Relaxed structures: CaMgGa2

In CaMgGa2, one Ga atom in 16 was replaced by Al, Sn or Pb. All runs used one cell of 32 atoms, in which the atoms and the lattice relaxed.

CaMgGa2 (P4/mmm), relaxed in PBEsol:
{"group": "P4/mmm", "cell": {"a": 3.438, "c": 6.993}, "sites": [["Ca", "1a", 0, 0, 0], ["Ga", "2h", 0.5, 0.5, 0.2864], ["Mg", "1b", 0, 0, 0.5]]}

CaMgGa2 (P4/mmm), relaxed in HSE12:
{"group": "P4/mmm", "cell": {"a": 3.481, "c": 7.08}, "sites": [["Ca", "1a", 0, 0, 0], ["Ga", "2h", 0.5, 0.5, 0.2899], ["Mg", "1b", 0, 0, 0.5]]}

Al substituting for Ga in CaMgGa2 (P4/mmm), 1 in 16, relaxed in r2SCAN:
{"group": "I4mm", "cell": {"a": 9.785, "c": 14.083}, "sites": [["Al", "2a", 0, 0, 0.1479], ["Ca", "8d", 0, 0.2491, 0.5004], ["Ca", "8d", 0, 0.2511, 0.9987], ["Ga", "2a", 0, 0, 0.353], ["Ga", "2a", 0, 0, 0.6445], ["Ga", "2a", 0, 0, 0.8548], ["Ga", "4b", 0, 0.5, 0.1437], ["Ga", "4b", 0, 0.5, 0.3563], ["Ga", "8c", 0.2465, 0.2465, 0.1444], ["Ga", "8c", 0.2497, 0.2497, 0.8554], ["Mg", "8d", 0, 0.2501, 0.7488], ["Mg", "8d", 0, 0.2542, 0.2522]]}

Al substituting for Ga in CaMgGa2 (P4/mmm), 1 in 16, relaxed in PBEsol:
{"group": "I4mm", "cell": {"a": 9.732, "c": 14.005}, "sites": [["Al", "2a", 0, 0, 0.1463], ["Ca", "8d", 0, 0.249, 0.5003], ["Ca", "8d", 0, 0.251, 0.9988], ["Ga", "2a", 0, 0, 0.3542], ["Ga", "2a", 0, 0, 0.6433], ["Ga", "2a", 0, 0, 0.8562], ["Ga", "4b", 0, 0.5, 0.1423], ["Ga", "4b", 0, 0.5, 0.3577], ["Ga", "8c", 0.2469, 0.2469, 0.1431], ["Ga", "8c", 0.2498, 0.2498, 0.8567], ["Mg", "8d", 0, 0.2502, 0.7489], ["Mg", "8d", 0, 0.2542, 0.2521]]}

Al substituting for Ga in CaMgGa2 (P4/mmm), 1 in 16, relaxed in HSE06:
{"group": "I4mm", "cell": {"a": 9.861, "c": 14.189}, "sites": [["Al", "2a", 0, 0, 0.1476], ["Ca", "8d", 0, 0.2492, 0.5003], ["Ca", "8d", 0, 0.2507, 0.999], ["Ga", "2a", 0, 0, 0.3531], ["Ga", "2a", 0, 0, 0.6448], ["Ga", "2a", 0, 0, 0.8545], ["Ga", "4b", 0, 0.5, 0.1438], ["Ga", "4b", 0, 0.5, 0.3561], ["Ga", "8c", 0.2472, 0.2472, 0.1446], ["Ga", "8c", 0.2497, 0.2497, 0.8553], ["Mg", "8d", 0, 0.2504, 0.749], ["Mg", "8d", 0, 0.2536, 0.2518]]}

Al substituting for Ga in CaMgGa2 (P4/mmm), 1 in 16, relaxed in HSE12:
{"group": "I4mm", "cell": {"a": 9.849, "c": 14.18}, "sites": [["Al", "2a", 0, 0, 0.1477], ["Ca", "8d", 0, 0.2492, 0.5003], ["Ca", "8d", 0, 0.2507, 0.999], ["Ga", "2a", 0, 0, 0.353], ["Ga", "2a", 0, 0, 0.645], ["Ga", "2a", 0, 0, 0.8543], ["Ga", "4b", 0, 0.5, 0.1441], ["Ga", "4b", 0, 0.5, 0.3559], ["Ga", "8c", 0.2472, 0.2472, 0.1448], ["Ga", "8c", 0.2497, 0.2497, 0.8551], ["Mg", "8d", 0, 0.2503, 0.749], ["Mg", "8d", 0, 0.2535, 0.2518]]}

Sn substituting for Ga in CaMgGa2 (P4/mmm), 1 in 16, relaxed in r2SCAN:
{"group": "I4mm", "cell": {"a": 9.871, "c": 14.032}, "sites": [["Ca", "8d", 0, 0.2495, 0.5001], ["Ca", "8d", 0, 0.2536, 0.9977], ["Ga", "2a", 0, 0, 0.3566], ["Ga", "2a", 0, 0, 0.6448], ["Ga", "2a", 0, 0, 0.8537], ["Ga", "4b", 0, 0.5, 0.144], ["Ga", "4b", 0, 0.5, 0.3559], ["Ga", "8c", 0.2491, 0.2491, 0.6452], ["Ga", "8c", 0.2499, 0.2499, 0.8546], ["Mg", "8d", 0, 0.2503, 0.7497], ["Mg", "8d", 0, 0.2573, 0.2529], ["Sn", "2a", 0, 0, 0.144]]}

Sn substituting for Ga in CaMgGa2 (P4/mmm), 1 in 16, relaxed in PBEsol:
{"group": "I4mm", "cell": {"a": 9.804, "c": 13.985}, "sites": [["Ca", "8d", 0, 0.2495, 0.5001], ["Ca", "8d", 0, 0.2535, 0.9977], ["Ga", "2a", 0, 0, 0.358], ["Ga", "2a", 0, 0, 0.6432], ["Ga", "2a", 0, 0, 0.8557], ["Ga", "4b", 0, 0.5, 0.1423], ["Ga", "4b", 0, 0.5, 0.3577], ["Ga", "8c", 0.2494, 0.2494, 0.6434], ["Ga", "8c", 0.2499, 0.2499, 0.8563], ["Mg", "8d", 0, 0.2502, 0.7497], ["Mg", "8d", 0, 0.2573, 0.2529], ["Sn", "2a", 0, 0, 0.1427]]}

Sn substituting for Ga in CaMgGa2 (P4/mmm), 1 in 16, relaxed in HSE06:
{"group": "I4mm", "cell": {"a": 9.939, "c": 14.154}, "sites": [["Ca", "8d", 0, 0.2498, 0.5], ["Ca", "8d", 0, 0.2531, 0.9979], ["Ga", "2a", 0, 0, 0.3567], ["Ga", "2a", 0, 0, 0.6445], ["Ga", "2a", 0, 0, 0.854], ["Ga", "4b", 0, 0.5, 0.144], ["Ga", "4b", 0, 0.5, 0.356], ["Ga", "8c", 0.249, 0.249, 0.645], ["Ga", "8c", 0.2499, 0.2499, 0.8547], ["Mg", "8d", 0, 0.2501, 0.7498], ["Mg", "8d", 0, 0.2569, 0.2527], ["Sn", "2a", 0, 0, 0.1442]]}

Sn substituting for Ga in CaMgGa2 (P4/mmm), 1 in 16, relaxed in HSE12:
{"group": "I4mm", "cell": {"a": 9.932, "c": 14.136}, "sites": [["Ca", "8d", 0, 0.2498, 0.5], ["Ca", "8d", 0, 0.2531, 0.998], ["Ga", "2a", 0, 0, 0.3564], ["Ga", "2a", 0, 0, 0.6448], ["Ga", "2a", 0, 0, 0.8537], ["Ga", "4b", 0, 0.5, 0.1444], ["Ga", "4b", 0, 0.5, 0.3556], ["Ga", "8c", 0.2489, 0.2489, 0.6453], ["Ga", "8c", 0.2499, 0.2499, 0.8544], ["Mg", "8d", 0, 0.2501, 0.7498], ["Mg", "8d", 0, 0.2568, 0.2526], ["Sn", "2a", 0, 0, 0.1444]]}

Pb substituting for Ga in CaMgGa2 (P4/mmm), 1 in 16, relaxed in r2SCAN:
{"group": "I4mm", "cell": {"a": 9.884, "c": 14.063}, "sites": [["Ca", "8d", 0, 0.2494, 0.5005], ["Ca", "8d", 0, 0.2558, 0.9968], ["Ga", "2a", 0, 0, 0.3588], ["Ga", "2a", 0, 0, 0.645], ["Ga", "2a", 0, 0, 0.8545], ["Ga", "4b", 0, 0.5, 0.1442], ["Ga", "4b", 0, 0.5, 0.3556], ["Ga", "8c", 0.2488, 0.2488, 0.6451], ["Ga", "8c", 0.2499, 0.2499, 0.8546], ["Mg", "8d", 0, 0.25, 0.7497], ["Mg", "8d", 0, 0.2577, 0.2535], ["Pb", "2a", 0, 0, 0.1411]]}

Pb substituting for Ga in CaMgGa2 (P4/mmm), 1 in 16, relaxed in PBEsol:
{"group": "I4mm", "cell": {"a": 9.82, "c": 14.012}, "sites": [["Ca", "8d", 0, 0.2494, 0.5005], ["Ca", "8d", 0, 0.2558, 0.9967], ["Ga", "2a", 0, 0, 0.36], ["Ga", "2a", 0, 0, 0.6434], ["Ga", "2a", 0, 0, 0.8564], ["Ga", "4b", 0, 0.5, 0.1426], ["Ga", "4b", 0, 0.5, 0.3573], ["Ga", "8c", 0.2491, 0.2491, 0.6434], ["Ga", "8c", 0.2499, 0.2499, 0.8562], ["Mg", "8d", 0, 0.2499, 0.7497], ["Mg", "8d", 0, 0.2578, 0.2536], ["Pb", "2a", 0, 0, 0.1401]]}

Pb substituting for Ga in CaMgGa2 (P4/mmm), 1 in 16, relaxed in HSE06:
{"group": "I4mm", "cell": {"a": 9.955, "c": 14.184}, "sites": [["Ca", "8d", 0, 0.2496, 0.5004], ["Ca", "8d", 0, 0.2552, 0.997], ["Ga", "2a", 0, 0, 0.3587], ["Ga", "2a", 0, 0, 0.6447], ["Ga", "2a", 0, 0, 0.8547], ["Ga", "4b", 0, 0.5, 0.1442], ["Ga", "4b", 0, 0.5, 0.3557], ["Ga", "8c", 0.2488, 0.2488, 0.645], ["Ga", "8c", 0.2499, 0.2499, 0.8547], ["Mg", "8d", 0, 0.2499, 0.7498], ["Mg", "8d", 0, 0.2574, 0.2533], ["Pb", "2a", 0, 0, 0.1417]]}

Pb substituting for Ga in CaMgGa2 (P4/mmm), 1 in 16, relaxed in HSE12:
{"group": "I4mm", "cell": {"a": 9.947, "c": 14.169}, "sites": [["Ca", "8d", 0, 0.2497, 0.5004], ["Ca", "8d", 0, 0.2552, 0.997], ["Ga", "2a", 0, 0, 0.3585], ["Ga", "2a", 0, 0, 0.645], ["Ga", "2a", 0, 0, 0.8545], ["Ga", "4b", 0, 0.5, 0.1445], ["Ga", "4b", 0, 0.5, 0.3553], ["Ga", "8c", 0.2487, 0.2487, 0.6453], ["Ga", "8c", 0.2499, 0.2499, 0.8544], ["Mg", "8d", 0, 0.2499, 0.7498], ["Mg", "8d", 0, 0.2573, 0.2533], ["Pb", "2a", 0, 0, 0.1419]]}
